Crystal record: RhPtCu2 (P4/mmm)

The starting structure is that of Pt (Fm-3m), with 1/2 of the Pt replaced by Cu and 1/4 of the Pt replaced by Rh in one ordered arrangement.

The geometry is from PBE (VASP, 500 eV cutoff) under symmetry constraints. Values from the machine-learned potential SevenNet-l3i5 follow a separate relaxation.

Computing times, on virtual CPUs of a shared server
Method | k-points | One run
PBE (VASP) | 10×10×11 | 3.5 min on 1 CPU
SCAN (VASP) | 10×10×11 | 2.8 min on 12 CPUs
SevenNet-l3i5 | n/a | under 1 s on 1 CPU
One run is the wall time to compute the 4-atom cell from scratch, at fixed geometry with those k-points, plus any analysis of its bands, orbitals and charges, which differs between methods.

The plasma energy is the unscreened one, from the bands' slopes on the Fermi surface, which was sampled on a fine grid of its own, and not on the k-mesh. It is not the plasmon's energy, which is shifted by transitions between bands. Among metals that have been measured, Drude fits to optical data mostly come within 10% of such values for simple and noble metals. They are up to about 40% lower for transition metals and their compounds, and lower still for strongly correlated ones. The mean over directions is a root mean square. Spin-orbit coupling can matter with Pt: in tests on metals with 5d elements, it lowered the plasma energy by 5% typically and 17% at most. Bulk RhPtCu2 was computed with parallel spins. At its relaxed geometry under PBE, the lower of two antiparallel starts ends within 15 meV per magnetic atom, so the true order is left open.

data_RhPtCu2
_symmetry_space_group_name_H-M 'P4/mmm'
_symmetry_Int_Tables_number 123
_cell_length_a 3.864
_cell_length_b 3.864
_cell_length_c 3.632
_cell_angle_alpha 90
_cell_angle_beta 90
_cell_angle_gamma 90
loop_
_atom_site_label
_atom_site_fract_x
_atom_site_fract_y
_atom_site_fract_z
Cu1 0 0.5 0
Rh1 0 0 0.5
Pt1 0.5 0.5 0.5

Method | Formation energy (eV/atom) | Spin moment per atom (μB) | Volume per atom (Å³) | Drude plasma energy (mean over directions), in eV
PBE | 0.022 | 0.06 | 13.56 | 5.39
SevenNet-l3i5 | −0.019 | n/a | 13.57 | n/a

It has no band gap in PBE, and the states at the Fermi level are mainly Rh d, Cu d and Pt d. In ABINIT, PBE gives a spin moment per atom of 0.17 μB. With 13×13×14 k-points in place of 10×10×11, PBE gives a spin moment per atom of 0.00 μB.

At 0 K, SevenNet-l3i5 finds it unstable, with imaginary vibration in a supercell of 64 atoms (down to 32i cm⁻¹). In PBE it is unstable against its elements.